Ta3Nb2VN6 (Pm)

The starting structure is that of NbN (P-6m2), with 1/2 of the Nb replaced by Ta and 1/6 of the Nb replaced by V in one ordered arrangement.

Method
VASP relaxed the cell in PBE, with PBE PAW potentials (N, V_sv, Nb_sv, Ta_pv), a 520 eV cutoff, Gaussian smearing of 0.1 eV. A copy was also relaxed with the machine-learned potential PET-OMat-S.

Computing times, on virtual CPUs of a shared server
Method | k-points | One run
PBE (VASP) | 5×10×4 | 3.7 min on 4 CPUs
PET-OMat-S | n/a | under 1 s on 1 CPU
One run is the wall time to compute the 12-atom cell from scratch, at fixed geometry with those k-points, plus any analysis of its bands, orbitals and charges, which differs between methods.

The density of states is a broadened average over interpolated bands, and can be 20% or more from the value at the Fermi level itself. The k-mesh alone can make changes of about 3% in the density of states, so its trend here is hardly resolved.

Structure
The crystal is monoclinic, Pm (No. 6), with a = 5.815 Å, b = 2.932 Å, c = 7.634 Å, β = 102.1°. Its sites are N 1b (0.223, 1/2, 0.889), 1a (0.556, 0, 0.719), 1b (0.882, 1/2, 0.551), 1a (0.225, 0, 0.389), 1b (0.557, 1/2, 0.228), 1a (0.889, 0, 0.057); V 1a (0.612, 0, 0.444); Nb 1a (0.943, 0, 0.773), 1b (0.282, 1/2, 0.608); Ta 1a (0.280, 0, 0.115), 1b (0.611, 1/2, 0.944), 1b (0.939, 1/2, 0.282).

Properties
Property | PBE | PET-OMat-S
Formation energy (eV/atom) | −1.142 | −1.166
Volume per atom (Å³) | 10.61 | 10.66
Bulk modulus (GPa) | n/a | 329
Density of states within 0.4 eV of E_F (states/eV per atom) | 0.12 | n/a

It has no band gap in PBE, and the states at the Fermi level are mainly V d, Ta d and Nb d.

Stability
At 0 K, PET-OMat-S finds no imaginary vibration in a supercell of 24 atoms.